Relaxed structures: WMoS3Te

Biaxial strain was applied to WMoS3Te in the (0001) plane. Positive strain is tensile. Indices refer to the conventional cell of the ordered crystal (P3m1). The atoms and the rest of the lattice relaxed, so that the only stress is the imposed one.

WMoS3Te (P3m1), relaxed in LDA (GPAW):
{"group": "P3m1", "cell": {"a": 3.2, "c": 12.512}, "sites": [["Mo", "1a", 0, 0, 0.7687], ["S", "1a", 0, 0, 0.1203], ["S", "1a", 0, 0, 0.3654], ["S", "1c", "2/3", "1/3", 0.8879], ["Te", "1c", "2/3", "1/3", 0.6147], ["W", "1c", "2/3", "1/3", 0.243]]}

WMoS3Te (P3m1), +1% biaxial strain in the (0001) plane, relaxed in PBE+D3(BJ) (VASP):
{"group": "P3m1", "cell": {"a": 3.262, "c": 12.476}, "sites": [["Mo", "1a", 0, 0, 0.7686], ["S", "1a", 0, 0, 0.12], ["S", "1a", 0, 0, 0.3666], ["S", "1c", "2/3", "1/3", 0.8884], ["Te", "1c", "2/3", "1/3", 0.6131], ["W", "1c", "2/3", "1/3", 0.2434]]}

WMoS3Te (P3m1), +1% biaxial strain in the (0001) plane, relaxed in LDA (GPAW):
{"group": "P3m1", "cell": {"a": 3.232, "c": 12.458}, "sites": [["Mo", "1a", 0, 0, 0.7687], ["S", "1a", 0, 0, 0.1206], ["S", "1a", 0, 0, 0.3651], ["S", "1c", "2/3", "1/3", 0.8875], ["Te", "1c", "2/3", "1/3", 0.6152], ["W", "1c", "2/3", "1/3", 0.243]]}

WMoS3Te (P3m1), +2% biaxial strain in the (0001) plane, relaxed in PBE+D3(BJ) (VASP):
{"group": "P3m1", "cell": {"a": 3.295, "c": 12.433}, "sites": [["Mo", "1a", 0, 0, 0.7686], ["S", "1a", 0, 0, 0.1203], ["S", "1a", 0, 0, 0.3661], ["S", "1c", "2/3", "1/3", 0.8879], ["Te", "1c", "2/3", "1/3", 0.6137], ["W", "1c", "2/3", "1/3", 0.2433]]}

WMoS3Te (P3m1), +2% biaxial strain in the (0001) plane, relaxed in LDA (GPAW):
{"group": "P3m1", "cell": {"a": 3.264, "c": 12.406}, "sites": [["Mo", "1a", 0, 0, 0.7686], ["S", "1a", 0, 0, 0.1209], ["S", "1a", 0, 0, 0.3647], ["S", "1c", "2/3", "1/3", 0.887], ["Te", "1c", "2/3", "1/3", 0.6156], ["W", "1c", "2/3", "1/3", 0.243]]}

WMoS3Te (P3m1), +3% biaxial strain in the (0001) plane, relaxed in LDA (GPAW):
{"group": "P3m1", "cell": {"a": 3.296, "c": 12.352}, "sites": [["Mo", "1a", 0, 0, 0.7686], ["S", "1a", 0, 0, 0.1213], ["S", "1a", 0, 0, 0.3645], ["S", "1c", "2/3", "1/3", 0.8866], ["Te", "1c", "2/3", "1/3", 0.616], ["W", "1c", "2/3", "1/3", 0.2431]]}

WMoS3Te (P3m1), +3% biaxial strain in the (0001) plane, other dimensions held, relaxed in LDA (GPAW):
{"group": "P3m1", "cell": {"a": 3.296, "c": 12.511}, "sites": [["Mo", "1a", 0, 0, 0.7685], ["S", "1a", 0, 0, 0.1227], ["S", "1a", 0, 0, 0.363], ["S", "1c", "2/3", "1/3", 0.8851], ["Te", "1c", "2/3", "1/3", 0.6177], ["W", "1c", "2/3", "1/3", 0.243]]}
